Relaxed structures: AuCu3

Films of AuCu3 with (111) faces were cut to different thicknesses. Each has the bulk's composition, and bare surfaces. The in-plane lattice was held at the bulk's, and all atoms relaxed.

The (111) surface of AuCu3 (Pm-3m), 6.6 Å film, relaxed in PBE (GPAW):
12
Lattice="5.3681 0 0 -2.684 4.6489 0 0 0 17.3699" pbc="T T F"
Cu 0 1.504 6.546
Au 2.684 1.55 6.462
Cu -1.382 3.897 6.546
Cu 1.382 3.897 6.546
Cu 1.342 0.775 8.685
Cu 4.026 0.775 8.685
Au 0 3.099 8.685
Cu 2.684 3.099 8.685
Cu 2.684 0.046 10.824
Cu 1.382 2.301 10.824
Cu 3.986 2.301 10.824
Au 0 0 10.908

The (111) surface of AuCu3 (Pm-3m), 8.7 Å film, relaxed in PBE (GPAW):
16
Lattice="5.3681 0 0 -2.684 4.6489 0 0 0 19.5549" pbc="T T F"
Au 2.684 1.55 6.443
Cu 0 1.497 6.559
Cu -1.388 3.901 6.559
Cu 1.388 3.901 6.559
Cu 1.354 0.782 8.689
Cu 4.014 0.782 8.689
Au 0 3.099 8.702
Cu 2.684 3.086 8.689
Au 0 0 10.853
Cu 2.684 0.013 10.866
Cu 1.354 2.318 10.866
Cu 4.014 2.318 10.866
Cu 0 1.603 12.995
Cu -1.296 3.848 12.995
Cu 1.296 3.848 12.995
Au 2.684 1.55 13.112

The (111) surface of AuCu3 (Pm-3m), 10.9 Å film, relaxed in PBE (GPAW):
20
Lattice="5.3681 0 0 -2.684 4.6489 0 0 0 21.7399" pbc="T T F"
Au 2.684 1.55 6.444
Cu 0 1.502 6.539
Cu -1.383 3.898 6.539
Cu 1.383 3.898 6.539
Cu 1.346 0.777 8.685
Cu 4.022 0.777 8.685
Au 0 3.099 8.702
Cu 2.684 3.095 8.685
Au 0 0 10.87
Cu 2.684 0 10.87
Cu -1.342 2.324 10.87
Cu 1.342 2.324 10.87
Au 2.684 1.55 13.038
Cu 0 1.554 13.055
Cu -1.338 3.872 13.055
Cu 1.338 3.872 13.055
Cu 1.301 0.751 15.201
Cu 4.067 0.751 15.201
Cu 2.684 3.147 15.201
Au 0 3.099 15.296
